Relaxed structures: BN

In BN, every N atom was replaced by P, As or Sb. Each began in the structure of BN, and the atoms and the lattice relaxed within its symmetry.

BSb (Fmm2), relaxed in rev-vdW-DF2 (VASP) (doubtful):
{"group": "Fmm2", "cell": {"a": 3.746, "b": 7.689, "c": 6.447}, "sites": [["B", "4a", 0, 0, 0.9999], ["Sb", "4a", 0, 0, 0.3334]]}
